Relaxed structures: InGa3Al2P2As4

A uniaxial stress strained InGa3Al2P2As4 along [100]. Positive strain is tensile. Indices refer to the conventional cell of the ordered crystal (P1). The atoms and the rest of the lattice relaxed, so that the only stress is the imposed one.

InGa3Al2P2As4 (P1), -2% uniaxial strain along [100], relaxed in PBEsol:
12
Lattice="6.7883 -0.0001 0.0313 -2.2228 0.0021 6.5467 1.1162 -6.0519 -3.2752" pbc="T T T"
Ga 4.495 -4.123 -0.789
In 1.09 -1.964 -0.798
As 3.527 -2.019 0.043
As 6.762 -4.152 0.079
Al 3.454 -6.021 2.428
Al 0.064 -0.005 2.418
Ga -0.017 -4.07 2.479
Ga 3.376 -1.967 2.482
As 5.687 -2.007 3.195
As 2.281 -4.027 3.29
P 2.276 -0.016 3.294
P 5.629 -5.931 3.356

InGa3Al2P2As4 (P1), -1% uniaxial strain along [100], relaxed in PBEsol:
12
Lattice="6.8575 -0.0001 0.0153 -2.2613 0.0019 6.5414 1.1354 -6.0302 -3.2724" pbc="T T T"
Ga 4.546 -4.107 -0.796
In 1.109 -1.958 -0.797
As 3.557 -2.01 0.034
As 6.826 -4.138 0.06
Al 3.488 -5.998 2.419
Al 0.062 -0.004 2.416
Ga -0.02 -4.055 2.476
Ga 3.408 -1.961 2.474
As 5.733 -1.999 3.174
P 5.677 -5.91 3.334
As 2.291 -4.014 3.278
P 2.289 -0.015 3.281

InGa3Al2P2As4 (P1), +1% uniaxial strain along [100], relaxed in PBEsol:
12
Lattice="6.9961 0 -0.0147 -2.3356 0.0016 6.5283 1.1726 -5.9909 -3.2656" pbc="T T T"
Ga 4.647 -4.079 -0.809
In 1.146 -1.948 -0.792
As 6.954 -4.113 0.024
As 3.619 -1.994 0.013
Al 3.558 -5.957 2.4
Al 0.059 -0.004 2.413
Ga -0.028 -4.029 2.471
Ga 3.473 -1.949 2.455
As 5.827 -1.984 3.134
P 5.775 -5.873 3.294
As 2.315 -3.991 3.25
P 2.317 -0.014 3.255

InGa3Al2P2As4 (P1), +2% uniaxial strain along [100], relaxed in PBEsol:
12
Lattice="7.0654 0 -0.0287 -2.3715 0.0014 6.5208 1.1906 -5.9733 -3.2617" pbc="T T T"
Ga 4.697 -4.067 -0.815
In 1.164 -1.943 -0.789
As 7.018 -4.102 0.007
As 3.651 -1.987 0.003
Al 3.593 -5.939 2.392
Ga 3.506 -1.944 2.446
Al 0.057 -0.004 2.412
Ga -0.032 -4.017 2.469
As 5.874 -1.977 3.114
As 2.327 -3.98 3.236
P 2.333 -0.014 3.242
P 5.825 -5.857 3.274

InGa3Al2P2As4 (P1), +2% uniaxial strain along [100], other dimensions held, relaxed in PBEsol:
12
Lattice="7.0654 0 0 -2.3449 0.0017 6.5352 1.1773 -6.0098 -3.2692" pbc="T T T"
Ga 4.694 -4.092 -0.799
In 1.162 -1.955 -0.789
As 7.02 -4.125 0.035
As 3.651 -2 0.019
Al 3.602 -5.975 2.415
Al 0.066 -0.004 2.42
Ga -0.022 -4.042 2.476
Ga 3.516 -1.955 2.469
As 5.888 -1.99 3.15
P 5.838 -5.894 3.31
As 2.341 -4.004 3.259
P 2.345 -0.013 3.265
